Relaxed structures from a DFT study of interstitial Zn in GaSb (F-43m)

They can include metastable forms and reference structures, such as a clean host or a free molecule. Learned potentials proposed many of the starting structures, and made any amorphous part.

A periodic cell (Ga64Sb64Zn, charge +2), relaxed in r2SCAN+rVV10:
129
Lattice="-12.2093 0 12.2093 0 12.2093 12.2093 -12.2093 12.2093 0" pbc="T T T"
Ga -12.232 9.167 3.066
Ga -15.255 12.188 3.071
Ga -9.157 12.217 3.064
Ga -12.206 15.263 3.065
Zn -6.954 5.264 3.877
Sb -4.474 4.542 4.622
Sb -7.667 7.739 4.628
Sb -10.695 10.692 4.576
Sb -13.734 13.729 4.582
Ga -9.141 3.069 6.09
Ga -12.219 12.198 6.13
Ga -6.115 12.213 6.102
Ga -9.163 15.256 6.104
Ga -6.055 6.156 6.244
Ga -9.279 9.199 6.22
Ga -15.224 15.146 6.223
Sb -13.746 10.669 7.64
Sb -7.632 10.687 7.639
Sb -10.683 13.733 7.631
Sb -13.729 16.792 7.639
Sb -7.627 4.574 7.657
Sb -10.734 7.593 7.679
Sb -4.505 7.697 7.677
Sb -16.82 13.682 7.68
Ga -9.146 0.015 9.141
Ga -12.192 3.067 9.138
Ga -6.12 15.26 9.145
Ga -9.156 6.106 9.185
Ga -12.247 9.146 9.189
Ga -6.118 9.167 9.178
Ga -15.261 12.169 9.188
Ga -9.183 12.194 9.165
Ga -18.31 15.249 9.19
Ga -12.219 15.232 9.163
Ga -15.248 18.295 9.185
Sb -10.682 4.574 10.692
Sb -13.759 7.612 10.703
Sb -7.627 7.632 10.693
Sb -16.802 10.664 10.701
Sb -10.697 10.666 10.691
Sb -4.571 10.689 10.684
Sb -19.852 13.736 10.698
Sb -13.748 13.724 10.691
Sb -7.634 13.725 10.678
Sb -16.788 16.788 10.695
Sb -10.697 16.796 10.671
Sb -13.734 19.856 10.686
Ga -12.21 0.007 12.206
Ga -15.228 3.079 12.169
Ga -12.204 6.106 12.211
Ga -15.277 9.141 12.22
Ga -9.164 9.149 12.212
Ga -21.344 9.199 12.167
Ga -3.064 9.151 12.218
Ga -18.31 12.213 12.212
Ga -12.247 12.168 12.204
Ga -6.122 12.189 12.203
Ga -9.283 15.144 12.158
Ga -15.268 15.25 12.214
Ga -21.373 15.259 12.226
Ga -18.317 18.308 12.218
Ga -12.232 18.296 12.204
Sb -7.676 16.746 13.614
Sb -13.724 4.574 13.736
Sb -16.807 7.617 13.746
Sb -10.682 7.627 13.738
Sb -19.849 10.7 13.736
Sb -13.756 10.662 13.746
Sb -7.63 10.672 13.736
Sb -22.902 13.732 13.746
Sb -16.792 13.736 13.74
Sb -4.511 13.697 13.67
Sb -19.842 16.787 13.739
Sb -13.749 16.788 13.736
Sb -16.792 19.836 13.739
Sb -10.721 19.91 13.665
Sb -13.739 22.897 13.726
Sb -10.736 13.683 13.761
Ga -15.232 6.123 15.242
Ga -18.301 9.188 15.243
Ga -6.057 15.138 15.202
Ga -9.289 18.366 15.217
Ga -12.201 9.154 15.254
Ga -15.264 12.212 15.257
Ga -9.159 12.182 15.254
Ga -18.315 15.262 15.263
Ga -12.242 15.251 15.254
Ga -21.365 18.311 15.263
Ga -15.273 18.309 15.265
Ga -18.318 21.353 15.264
Sb -13.722 7.633 16.79
Sb -16.789 10.695 16.793
Sb -10.684 10.679 16.791
Sb -19.842 13.739 16.79
Sb -13.746 13.734 16.796
Sb -7.63 13.722 16.783
Sb -22.891 16.788 16.79
Sb -16.792 16.787 16.789
Sb -10.708 16.783 16.785
Sb -19.842 19.836 16.788
Sb -13.747 19.841 16.782
Sb -16.791 22.882 16.785
Ga -15.224 9.192 18.293
Ga -12.193 12.224 18.305
Ga -15.277 15.258 18.315
Ga -24.411 18.307 18.309
Ga -18.316 18.311 18.311
Ga -12.242 18.314 18.312
Ga -21.368 21.355 18.31
Ga -15.267 21.36 18.316
Ga -18.313 24.391 18.311
Sb -13.716 10.707 19.84
Sb -16.797 13.731 19.844
Sb -10.664 13.756 19.822
Sb -19.845 16.786 19.832
Sb -13.747 16.782 19.837
Sb -22.897 19.839 19.84
Sb -16.791 19.838 19.835
Sb -19.849 22.887 19.835
Ga -12.205 9.161 21.359
Ga -15.257 12.215 21.362
Ga -21.365 18.306 21.35
Ga -15.268 18.315 21.355
Ga -18.309 21.367 21.351
Sb -13.715 13.745 22.869
Sb -16.795 16.783 22.872
Sb -19.85 19.849 22.868
Sb -22.897 22.919 22.871
Ga -18.302 18.336 24.375

A periodic cell (Ga64Sb64Zn, charge +2), relaxed in r2SCAN+rVV10:
129
Lattice="-12.2093 0 12.2093 0 12.2093 12.2093 -12.2093 12.2093 0" pbc="T T T"
Ga -3.032 3.031 0.01
Ga -6.13 6.14 0.041
Ga -0.013 3.032 3.029
Ga -9.166 12.196 3.027
Ga -6.107 3.044 3.062
Ga -3.06 6.103 3.056
Ga -6.111 9.168 3.066
Sb -10.659 10.64 4.542
Sb -4.577 4.575 4.577
Sb -7.626 7.626 4.577
Sb -13.743 13.74 4.572
Ga -12.248 12.112 6.004
Ga -9.158 3.049 6.107
Ga -3.062 3.045 6.108
Ga -6.103 6.098 6.104
Ga -0.042 6.144 6.128
Ga -9.16 9.132 6.102
Ga -3.067 9.169 6.109
Ga -6.124 12.224 6.124
Sb -7.628 4.576 7.628
Sb -10.68 7.624 7.632
Sb -4.577 7.628 7.627
Sb -13.739 10.676 7.632
Sb -7.638 10.668 7.639
Sb -16.791 13.733 7.629
Sb -10.777 13.703 7.602
Sb -13.751 16.791 7.629
Zn -8.207 14.312 8.2
Ga -15.246 6.111 9.144
Ga -12.219 9.134 9.14
Ga -15.267 12.21 9.149
Ga -9.157 0.001 9.157
Ga -12.202 3.047 9.155
Ga -6.107 3.049 9.157
Ga -9.156 6.092 9.155
Ga -3.063 6.101 9.166
Ga -6.101 9.132 9.163
Ga -9.221 12.077 9.216
Ga -3.027 12.196 9.167
Ga -12.237 15.287 9.18
Ga -9.184 18.341 9.184
Ga -12.208 21.37 9.162
Sb -10.684 4.578 10.684
Sb -13.736 7.633 10.688
Sb -7.632 7.622 10.681
Sb -4.539 10.639 10.662
Sb -16.784 10.681 10.678
Sb -19.837 13.732 10.683
Sb -13.744 13.733 10.682
Sb -16.792 16.784 10.685
Sb -10.682 16.786 10.683
Sb -13.726 19.829 10.675
Sb -10.753 10.637 10.754
Sb -7.601 13.699 10.776
Ga -9.156 3.047 12.201
Ga -12.206 6.102 12.205
Ga -9.139 9.135 12.219
Ga -15.264 9.162 12.21
Ga -6.005 12.112 12.249
Ga -18.311 12.205 12.204
Ga -12.246 12.232 12.246
Ga -15.267 15.261 12.208
Ga -9.177 15.284 12.236
Ga -18.313 18.309 12.209
Ga -12.21 18.312 12.211
Ga -15.238 21.338 12.216
Ga -9.163 21.369 12.209
Ga -12.207 24.411 12.208
Sb -13.738 4.588 13.735
Sb -10.69 7.635 13.733
Sb -19.835 10.681 13.731
Sb -7.631 10.675 13.741
Sb -22.892 13.735 13.729
Sb -16.788 13.73 13.733
Sb -10.681 13.734 13.745
Sb -4.569 13.739 13.745
Sb -19.844 16.786 13.731
Sb -13.725 16.777 13.726
Sb -16.783 19.831 13.732
Sb -10.675 19.83 13.728
Sb -13.729 22.886 13.731
Sb -16.785 7.651 13.752
Sb -13.754 10.684 13.753
Sb -7.63 16.789 13.752
Ga -9.145 6.113 15.243
Ga -18.314 15.261 15.24
Ga -15.24 18.309 15.241
Ga -12.215 21.338 15.241
Ga -12.211 9.163 15.264
Ga -15.277 12.214 15.277
Ga -9.15 12.21 15.268
Ga -12.208 15.26 15.267
Ga -9.166 18.309 15.273
Ga -18.297 21.356 15.258
Ga -15.257 24.393 15.259
Sb -16.751 16.758 16.75
Sb -22.97 16.858 16.744
Sb -13.756 7.651 16.781
Sb -16.809 10.704 16.807
Sb -10.679 10.682 16.785
Sb -19.847 13.732 16.767
Sb -13.734 13.73 16.788
Sb -7.63 13.734 16.791
Sb -10.686 16.784 16.793
Sb -19.845 19.845 16.782
Sb -13.731 19.831 16.785
Sb -16.786 22.887 16.788
Ga -21.419 15.323 18.179
Ga -18.217 18.352 18.218
Ga -9.151 9.164 18.316
Ga -12.205 12.205 18.312
Ga -15.24 15.262 18.313
Ga -12.208 18.309 18.314
Ga -15.256 21.357 18.3
Ga -18.312 24.413 18.311
Sb -13.732 10.681 19.835
Sb -16.765 13.731 19.847
Sb -10.683 13.732 19.837
Sb -13.73 16.786 19.844
Sb -19.812 16.89 19.811
Sb -16.78 19.846 19.845
Sb -22.893 19.852 19.837
Sb -19.839 22.895 19.839
Ga -18.184 15.319 21.413
Ga -18.317 21.372 21.361
Sb -13.728 13.735 22.893
Sb -19.838 19.851 22.894
Sb -22.891 22.895 22.891
Sb -16.749 16.853 22.966

A periodic cell (Ga27Sb27Zn, charge +2), relaxed in r2SCAN+rVV10:
55
Lattice="9.157 0 -9.157 0 9.157 -9.157 9.157 9.157 0" pbc="T T T"
Sb 13.899 13.893 -16.893
Sb 10.609 10.633 -16.744
Sb 16.851 16.801 -16.727
Zn 12.45 12.193 -15.418
Ga 12.305 15.326 -15.29
Ga 6.107 9.149 -15.236
Ga 12.179 9.093 -15.179
Ga 15.274 12.244 -15.204
Sb 10.787 13.622 -13.776
Sb 10.654 7.594 -13.658
Sb 7.593 10.647 -13.659
Sb 16.802 13.739 -13.662
Sb 13.781 16.788 -13.673
Sb 13.753 10.603 -13.591
Ga 3.089 9.172 -12.175
Ga 6.077 12.201 -12.157
Ga 9.251 15.248 -12.227
Ga 6.126 6.1 -12.143
Ga 9.15 9.146 -12.149
Ga 12.226 12.158 -12.046
Sb 13.735 7.632 -10.685
Sb 7.745 13.68 -10.742
Sb 10.762 16.741 -10.683
Sb 10.666 4.588 -10.646
Sb 7.624 7.641 -10.622
Sb 10.662 10.639 -10.586
Sb 4.578 10.686 -10.6
Sb 16.811 10.704 -10.649
Sb 13.767 13.738 -10.616
Ga 9.155 18.227 -9.235
Ga 6.108 3.029 -9.098
Ga 12.221 3.103 -9.121
Ga 3.075 6.079 -9.084
Ga 9.15 6.105 -9.121
Ga 12.24 9.14 -9.101
Ga 6.103 9.153 -9.097
Ga 9.157 12.192 -9.074
Sb 7.617 4.591 -7.606
Sb 4.577 7.64 -7.58
Sb 10.683 7.624 -7.613
Sb 7.601 10.681 -7.568
Sb 13.744 10.67 -7.588
Sb 10.699 13.712 -7.584
Ga 3.058 3.026 -6.063
Ga 9.052 3.019 -6.059
Ga 0.02 6.061 -6.064
Ga 6.082 6.084 -6.069
Ga 9.176 9.162 -6.082
Sb 7.696 7.567 -4.593
Sb 4.577 4.555 -4.547
Sb 10.701 10.661 -4.547
Ga 0.037 3.028 -3.03
Ga 3.066 6.068 -3.022
Ga 6.252 9.053 -2.982
Ga 6.338 6.223 -0.164

A periodic cell (Ga27Sb27Zn), relaxed in r2SCAN+rVV10:
55
Lattice="9.157 0 -9.157 0 9.157 -9.157 9.157 9.157 0" pbc="T T T"
Sb 10.694 10.674 -16.796
Sb 13.752 13.734 -16.804
Sb 16.785 16.793 -16.786
Ga 9.163 6.116 -15.257
Ga 12.213 9.162 -15.257
Sb 10.639 13.678 -13.793
Sb 13.761 16.811 -13.769
Sb 10.688 7.637 -13.73
Sb 7.621 10.674 -13.727
Sb 13.747 10.682 -13.738
Sb 16.802 13.737 -13.747
Ga 6.129 6.099 -12.209
Ga 9.163 9.163 -12.207
Ga 15.258 9.157 -12.209
Ga 12.213 12.187 -12.206
Ga 9.148 15.247 -12.212
Zn 12.199 15.281 -12.197
Sb 10.684 4.576 -10.683
Sb 7.637 7.639 -10.687
Sb 13.731 7.635 -10.685
Sb 4.585 10.69 -10.681
Sb 10.677 10.684 -10.674
Sb 16.791 10.681 -10.692
Sb 7.624 13.738 -10.674
Sb 13.784 13.697 -10.635
Sb 10.653 16.824 -10.643
Ga 9.161 6.109 -9.161
Ga 6.109 9.158 -9.157
Ga 12.205 9.16 -9.161
Ga 9.152 12.214 -9.151
Ga 9.095 0.026 -9.112
Ga 6.137 2.993 -9.125
Ga 3.058 6.099 -9.128
Sb 7.628 4.599 -7.633
Sb 4.582 7.64 -7.624
Sb 10.688 7.636 -7.634
Sb 7.634 10.678 -7.629
Sb 13.725 10.678 -7.627
Sb 10.674 13.736 -7.617
Ga 6.142 0.02 -6.155
Ga 9.114 2.992 -6.146
Ga 3.053 3.057 -6.102
Ga 6.106 6.113 -6.096
Ga 12.208 6.086 -6.137
Ga 9.158 9.153 -6.103
Ga 6.111 12.211 -6.108
Sb 4.58 4.579 -4.577
Sb 7.634 7.637 -4.566
Sb 10.681 10.691 -4.583
Ga 3.055 0.018 -3.053
Ga 0.002 3.056 -3.055
Ga 3.053 6.103 -3.052
Ga 6.108 3.057 -3.05
Ga 3.055 3.053 -0.002
Ga 6.104 6.113 -0.008

A periodic cell (Ga27Sb27Zn, charge +1, atomic moments summing to 0.6 μB), relaxed in r2SCAN+rVV10:
55
Lattice="9.157 0 -9.157 0 9.157 -9.157 9.157 9.157 0" pbc="T T T"
Sb 10.742 10.64 -16.754
Sb 13.754 13.743 -16.78
Sb 16.788 16.781 -16.775
Ga 6.109 9.153 -15.258
Ga 12.231 15.264 -15.254
Ga 9.178 12.194 -15.225
Sb 10.67 7.639 -13.753
Sb 7.63 10.673 -13.73
Sb 13.748 10.727 -13.74
Sb 10.701 13.747 -13.732
Sb 16.796 13.751 -13.739
Sb 13.745 16.792 -13.731
Ga 6.111 6.109 -12.213
Ga 3.067 9.159 -12.208
Ga 9.164 9.161 -12.206
Ga 6.121 12.21 -12.207
Ga 12.208 12.216 -12.197
Ga 9.167 15.248 -12.197
Sb 10.762 4.643 -10.757
Sb 7.637 7.631 -10.694
Sb 13.756 7.63 -10.657
Sb 16.738 10.631 -10.729
Sb 4.594 10.683 -10.694
Sb 10.694 10.676 -10.687
Sb 7.646 13.722 -10.68
Sb 13.74 13.749 -10.689
Sb 10.702 16.784 -10.695
Zn 9.192 3.095 -9.195
Ga 9.192 6.137 -9.17
Ga 6.124 9.167 -9.168
Ga 12.217 9.166 -9.158
Ga 3.092 12.223 -9.165
Ga 9.168 12.193 -9.161
Ga 15.23 12.207 -9.156
Ga 6.13 15.246 -9.155
Ga 12.206 15.254 -9.159
Ga 9.16 18.274 -9.16
Sb 4.597 7.626 -7.663
Sb 7.627 4.61 -7.601
Sb 10.715 7.634 -7.621
Sb 7.648 10.675 -7.634
Sb 13.736 10.676 -7.615
Sb 10.689 13.724 -7.642
Ga 3.054 3.056 -6.112
Ga 6.071 6.157 -6.063
Ga 3.133 9.097 -6.059
Ga 9.184 9.167 -6.112
Ga 6.138 12.214 -6.118
Ga 9.173 15.248 -6.121
Sb 4.606 4.566 -4.598
Sb 7.677 7.626 -4.586
Sb 10.707 10.682 -4.579
Ga 3.152 6.182 -3.151
Ga 6.057 9.089 -3.124
Ga 9.162 12.205 -3.083

A periodic cell (Ga27Sb27Zn, charge +1, atomic moments summing to 0.5 μB), relaxed in r2SCAN+rVV10:
55
Lattice="9.157 0 -9.157 0 9.157 -9.157 9.157 9.157 0" pbc="T T T"
Ga 15.26 15.286 -18.28
Sb 10.7 10.717 -16.763
Sb 13.742 13.758 -16.76
Sb 16.796 16.794 -16.746
Ga 9.083 6.083 -15.158
Ga 6.096 9.163 -15.243
Ga 12.292 9.291 -15.206
Ga 15.28 12.253 -15.238
Sb 7.576 10.759 -13.752
Sb 10.692 13.76 -13.72
Sb 13.734 16.799 -13.719
Sb 10.651 7.756 -13.596
Sb 13.81 10.744 -13.649
Sb 16.772 13.717 -13.629
Ga 6.096 6.139 -12.177
Ga 12.207 6.154 -12.158
Ga 3.055 9.158 -12.194
Ga 12.206 12.244 -12.188
Ga 9.187 3.042 -12.145
Ga 15.313 9.171 -12.148
Ga 9.033 9.29 -12.139
Sb 10.684 4.617 -10.653
Sb 7.63 7.665 -10.665
Sb 10.689 10.714 -10.669
Sb 4.548 10.752 -10.717
Sb 13.796 13.709 -10.674
Sb 7.578 13.787 -10.715
Sb 10.697 16.787 -10.66
Sb 13.75 7.674 -10.645
Sb 16.84 10.677 -10.609
Ga 6.146 9.274 -9.252
Ga 9.034 12.174 -9.246
Ga 12.239 15.206 -9.201
Ga 6.145 3.046 -9.113
Ga 12.216 3.088 -9.135
Ga 9.163 6.144 -9.134
Ga 0.045 9.134 -9.094
Ga 12.205 9.184 -9.131
Sb 4.67 7.714 -7.675
Sb 10.609 13.622 -7.664
Sb 7.647 4.611 -7.615
Sb 10.688 7.66 -7.61
Sb 7.616 10.701 -7.601
Sb 13.741 10.7 -7.614
Zn 2.334 6.804 -6.749
Ga 3.058 3.048 -6.08
Ga 9.168 3.082 -6.086
Ga 6.131 6.149 -6.099
Ga 12.212 6.124 -6.09
Ga 9.168 9.181 -6.09
Sb 4.527 4.674 -4.611
Sb 7.645 7.665 -4.56
Sb 10.684 10.697 -4.551
Ga 6.04 3.13 -3.096
Ga 9.166 6.123 -3.043

A periodic cell (Ga27Sb27Zn, charge +2), relaxed in HSE06:
55
Lattice="9.157 0 -9.157 0 9.157 -9.157 9.157 9.157 0" pbc="T T T"
Sb 10.702 10.614 -16.852
Sb 13.704 13.731 -16.813
Sb 16.832 16.717 -16.849
Ga 12.189 9.132 -15.253
Ga 15.208 12.239 -15.233
Sb 10.545 13.687 -13.802
Sb 13.78 16.882 -13.795
Sb 10.675 7.612 -13.733
Sb 7.625 10.669 -13.734
Sb 13.698 10.679 -13.729
Sb 16.794 13.721 -13.729
Zn 12.965 14.471 -12.992
Ga 6.234 6.148 -12.162
Ga 9.158 9.136 -12.232
Ga 15.225 9.138 -12.218
Ga 12.13 12.088 -12.148
Sb 10.678 4.562 -10.702
Sb 13.711 7.616 -10.7
Sb 16.829 10.61 -10.729
Sb 4.583 10.687 -10.7
Sb 7.606 13.73 -10.698
Sb 10.719 16.733 -10.736
Sb 7.651 7.695 -10.61
Sb 10.595 10.659 -10.618
Sb 13.783 13.677 -10.569
Ga 9.161 6.061 -9.181
Ga 12.213 9.141 -9.179
Ga 9.191 18.236 -9.213
Ga 6.229 2.912 -9.12
Ga 3.044 6.105 -9.124
Ga 6.07 9.193 -9.119
Ga 9.101 12.243 -9.12
Sb 10.589 7.699 -7.676
Sb 7.618 4.594 -7.639
Sb 4.575 7.634 -7.62
Sb 7.577 10.728 -7.6
Sb 13.722 10.662 -7.643
Sb 10.685 13.719 -7.623
Ga 12.143 6.164 -6.251
Ga 6.227 0.014 -6.237
Ga 9.103 2.915 -6.243
Ga 3.063 3.046 -6.107
Ga 6.081 6.096 -6.099
Ga 9.101 9.197 -6.09
Ga 9.169 15.238 -6.097
Sb 4.57 4.572 -4.586
Sb 7.598 7.639 -4.597
Sb 10.687 10.681 -4.602
Ga 3.045 0.017 -3.057
Ga 6.093 3.053 -3.071
Ga 3.042 6.084 -3.061
Ga 9.102 6.116 -3.061
Ga 9.17 12.184 -3.061
Ga 3.04 3.034 -0.029
Ga 6.075 6.091 -0.028

A periodic cell (Ga27Sb27Zn, charge +1, net moment 1 μB), relaxed in HSE06:
55
Lattice="9.157 0 -9.157 0 9.157 -9.157 9.157 9.157 0" pbc="T T T"
Sb 10.66 10.674 -16.802
Sb 13.706 13.742 -16.825
Sb 16.774 16.781 -16.796
Ga 9.155 6.117 -15.272
Ga 12.174 9.149 -15.274
Sb 10.663 7.636 -13.729
Sb 7.607 10.687 -13.739
Sb 13.697 10.663 -13.716
Sb 10.647 13.725 -13.739
Zn 13.665 13.731 -13.688
Sb 16.801 13.739 -13.73
Sb 13.719 16.811 -13.745
Ga 6.141 6.147 -12.164
Ga 12.194 6.108 -12.212
Ga 15.257 9.148 -12.191
Ga 9.129 9.158 -12.226
Ga 18.309 12.193 -12.192
Ga 12.11 12.129 -12.125
Sb 10.666 4.592 -10.687
Sb 13.708 7.638 -10.684
Sb 4.561 10.687 -10.693
Sb 16.78 10.677 -10.679
Sb 7.606 13.737 -10.693
Sb 13.716 13.724 -10.658
Sb 10.666 16.782 -10.684
Sb 7.631 7.675 -10.647
Sb 10.591 10.644 -10.611
Ga 9.138 6.092 -9.158
Ga 6.065 9.172 -9.146
Ga 12.208 9.162 -9.148
Ga 9.113 12.237 -9.13
Ga 15.269 12.187 -9.146
Ga 12.182 15.269 -9.144
Sb 10.62 7.684 -7.657
Sb 7.613 4.589 -7.629
Sb 4.562 7.634 -7.625
Sb 7.621 10.676 -7.638
Sb 13.72 10.689 -7.626
Sb 10.671 13.737 -7.621
Ga 12.139 6.153 -6.173
Ga 9.132 3.028 -6.129
Ga 3.043 3.055 -6.099
Ga 6.086 6.106 -6.101
Ga 9.127 9.175 -6.081
Ga 15.265 9.158 -6.127
Ga 6.097 12.191 -6.122
Sb 4.56 4.588 -4.579
Sb 7.609 7.634 -4.578
Sb 10.673 10.691 -4.578
Ga 6.082 3.055 -3.061
Ga 9.133 6.112 -3.045
Ga 12.179 9.158 -3.042
Ga 3.015 3.034 -0.018
Ga 6.096 6.117 -0.021
Ga 9.14 9.14 -0.004

A periodic cell (Ga27Sb27Zn), relaxed in HSE06:
55
Lattice="9.157 0 -9.157 0 9.157 -9.157 9.157 9.157 0" pbc="T T T"
Sb 10.681 10.687 -16.792
Sb 13.748 13.73 -16.819
Sb 16.792 16.787 -16.795
Sb 16.818 13.731 -13.751
Sb 10.682 7.639 -13.731
Sb 7.63 10.681 -13.735
Sb 13.734 10.664 -13.734
Sb 10.656 13.73 -13.726
Zn 13.723 13.691 -13.731
Sb 13.731 16.822 -13.742
Ga 6.121 6.111 -12.191
Ga 9.15 9.154 -12.208
Ga 12.162 12.148 -12.159
Sb 10.681 4.591 -10.681
Sb 7.632 7.646 -10.684
Sb 13.73 7.64 -10.682
Sb 4.582 10.68 -10.684
Sb 16.789 10.69 -10.684
Sb 7.628 13.736 -10.69
Sb 10.68 16.788 -10.681
Sb 10.629 10.649 -10.626
Sb 13.719 13.733 -10.649
Ga 9.159 6.116 -9.158
Ga 6.111 9.157 -9.163
Ga 9.159 12.222 -9.153
Ga 6.109 3.048 -9.147
Ga 3.041 6.113 -9.135
Ga 12.211 9.157 -9.148
Sb 7.689 10.652 -7.676
Sb 7.636 4.592 -7.635
Sb 4.586 7.641 -7.632
Sb 10.676 7.659 -7.636
Sb 13.736 10.684 -7.63
Sb 10.69 13.738 -7.623
Ga 6.115 0.007 -6.116
Ga 3.058 3.049 -6.101
Ga 9.148 3.045 -6.11
Ga 0.019 6.111 -6.114
Ga 6.106 6.107 -6.104
Ga 12.187 6.11 -6.135
Ga 3.045 9.15 -6.112
Ga 9.168 9.156 -6.102
Ga 6.147 12.15 -6.15
Sb 4.58 4.583 -4.579
Sb 7.634 7.638 -4.582
Sb 10.687 10.685 -4.579
Ga 0.011 3.048 -3.052
Ga 6.103 3.048 -3.056
Ga 3.054 6.107 -3.053
Ga 3.044 0.008 -3.045
Ga 9.141 6.11 -3.044
Ga 6.114 9.147 -3.045
Ga 0 0.003 -0.003
Ga 3.049 3.045 -0.011
Ga 6.115 6.11 -0.021

A periodic cell (Ga27Sb27Zn, charge +2), relaxed in DD-RSH-CAM:
55
Lattice="9.157 0 -9.157 0 9.157 -9.157 9.157 9.157 0" pbc="T T T"
Sb 10.705 10.611 -16.855
Sb 16.834 16.713 -16.851
Sb 13.698 13.735 -16.807
Ga 12.19 9.134 -15.251
Ga 15.206 12.242 -15.231
Sb 10.541 13.678 -13.812
Sb 13.79 16.886 -13.803
Sb 10.676 7.61 -13.734
Sb 7.624 10.67 -13.731
Sb 13.692 10.687 -13.725
Sb 16.789 13.725 -13.724
Zn 12.969 14.468 -12.994
Ga 6.238 6.158 -12.151
Ga 9.159 9.136 -12.234
Ga 15.222 9.14 -12.221
Ga 12.119 12.085 -12.138
Sb 10.68 4.559 -10.704
Sb 13.712 7.615 -10.701
Sb 16.831 10.606 -10.732
Sb 4.584 10.687 -10.701
Sb 7.607 13.731 -10.699
Sb 10.725 16.728 -10.741
Sb 7.658 7.703 -10.601
Sb 10.587 10.652 -10.61
Sb 13.792 13.668 -10.566
Ga 9.163 6.058 -9.182
Ga 12.215 9.14 -9.18
Ga 9.194 18.232 -9.216
Ga 6.235 2.906 -9.117
Ga 3.049 6.101 -9.127
Ga 6.068 9.196 -9.117
Ga 9.099 12.246 -9.118
Sb 10.581 7.706 -7.683
Sb 7.617 4.597 -7.637
Sb 4.574 7.634 -7.62
Sb 7.575 10.731 -7.597
Sb 13.72 10.663 -7.642
Sb 10.687 13.72 -7.624
Ga 12.132 6.174 -6.254
Ga 6.233 0.018 -6.242
Ga 9.099 2.91 -6.249
Ga 3.063 3.046 -6.106
Ga 6.08 6.098 -6.098
Ga 9.099 9.2 -6.089
Ga 9.168 15.235 -6.096
Sb 4.569 4.573 -4.586
Sb 7.598 7.64 -4.597
Sb 10.688 10.681 -4.602
Ga 3.05 0.015 -3.061
Ga 6.092 3.055 -3.071
Ga 3.042 6.084 -3.061
Ga 9.105 6.112 -3.066
Ga 9.169 12.183 -3.063
Ga 3.041 3.034 -0.028
Ga 6.073 6.089 -0.028

A periodic cell (Ga27Sb27Zn, charge +1, net moment 1 μB), relaxed in DD-RSH-CAM:
55
Lattice="9.157 0 -9.157 0 9.157 -9.157 9.157 9.157 0" pbc="T T T"
Sb 10.66 10.674 -16.803
Sb 13.707 13.742 -16.823
Sb 16.773 16.778 -16.796
Ga 9.156 6.116 -15.272
Ga 12.175 9.15 -15.274
Sb 10.665 7.637 -13.73
Sb 7.606 10.688 -13.74
Sb 13.697 10.666 -13.715
Sb 10.649 13.724 -13.739
Zn 13.666 13.73 -13.689
Sb 16.799 13.739 -13.732
Sb 13.719 16.809 -13.746
Ga 12.194 6.108 -12.213
Ga 6.146 6.152 -12.158
Ga 15.257 9.148 -12.192
Ga 9.129 9.159 -12.229
Ga 18.309 12.193 -12.193
Ga 12.102 12.123 -12.118
Sb 10.667 4.592 -10.688
Sb 13.708 7.638 -10.685
Sb 4.56 10.688 -10.694
Sb 16.78 10.677 -10.679
Sb 7.606 13.738 -10.695
Sb 13.715 13.723 -10.66
Sb 10.667 16.781 -10.684
Sb 7.636 7.679 -10.642
Sb 10.583 10.639 -10.603
Ga 9.139 6.09 -9.159
Ga 6.063 9.172 -9.146
Ga 12.211 9.163 -9.148
Ga 9.111 12.241 -9.128
Ga 15.269 12.188 -9.146
Ga 12.183 15.269 -9.144
Sb 10.614 7.69 -7.662
Sb 7.613 4.59 -7.628
Sb 4.562 7.634 -7.625
Sb 7.626 10.671 -7.643
Sb 13.721 10.69 -7.625
Sb 10.673 13.738 -7.621
Ga 12.133 6.158 -6.178
Ga 9.132 3.029 -6.129
Ga 3.043 3.056 -6.098
Ga 6.086 6.107 -6.101
Ga 9.127 9.176 -6.078
Ga 15.265 9.158 -6.127
Ga 6.102 12.183 -6.127
Sb 4.56 4.588 -4.579
Sb 7.609 7.633 -4.578
Sb 10.674 10.691 -4.577
Ga 6.082 3.055 -3.061
Ga 9.133 6.111 -3.046
Ga 12.179 9.157 -3.042
Ga 3.016 3.034 -0.017
Ga 6.096 6.116 -0.023
Ga 9.14 9.139 -0.004

A periodic cell (Ga27Sb27Zn), relaxed in DD-RSH-CAM:
55
Lattice="9.157 0 -9.157 0 9.157 -9.157 9.157 9.157 0" pbc="T T T"
Sb 10.681 10.687 -16.792
Sb 13.751 13.73 -16.818
Sb 16.792 16.786 -16.794
Sb 16.816 13.73 -13.755
Sb 10.682 7.64 -13.731
Sb 7.63 10.681 -13.736
Sb 13.734 10.665 -13.734
Sb 10.658 13.73 -13.723
Zn 13.723 13.689 -13.731
Sb 13.73 16.822 -13.743
Ga 6.124 6.113 -12.188
Ga 9.15 9.154 -12.21
Ga 12.156 12.14 -12.153
Sb 10.681 4.591 -10.681
Sb 7.634 7.648 -10.682
Sb 13.73 7.64 -10.683
Sb 4.581 10.681 -10.684
Sb 16.789 10.691 -10.684
Sb 7.626 13.736 -10.691
Sb 10.68 16.787 -10.681
Sb 10.623 10.645 -10.62
Sb 13.715 13.733 -10.649
Ga 9.159 6.115 -9.158
Ga 6.109 9.157 -9.163
Ga 9.158 12.227 -9.152
Ga 6.108 3.05 -9.148
Ga 3.041 6.114 -9.133
Ga 12.213 9.157 -9.148
Sb 7.696 10.648 -7.682
Sb 7.636 4.592 -7.635
Sb 4.587 7.643 -7.632
Sb 10.674 7.662 -7.639
Sb 13.738 10.684 -7.63
Sb 10.691 13.739 -7.621
Ga 6.152 12.142 -6.156
Ga 6.115 0.007 -6.117
Ga 3.059 3.049 -6.1
Ga 9.149 3.046 -6.109
Ga 0.02 6.111 -6.114
Ga 6.106 6.107 -6.104
Ga 12.182 6.113 -6.139
Ga 3.045 9.15 -6.112
Ga 9.168 9.156 -6.099
Sb 4.58 4.583 -4.579
Sb 7.633 7.638 -4.583
Sb 10.687 10.686 -4.577
Ga 0.01 3.049 -3.052
Ga 6.103 3.047 -3.056
Ga 3.053 6.106 -3.053
Ga 3.044 0.008 -3.045
Ga 9.14 6.11 -3.044
Ga 6.114 9.148 -3.045
Ga -0.001 0.003 -0.004
Ga 3.05 3.046 -0.01
Ga 6.115 6.111 -0.022
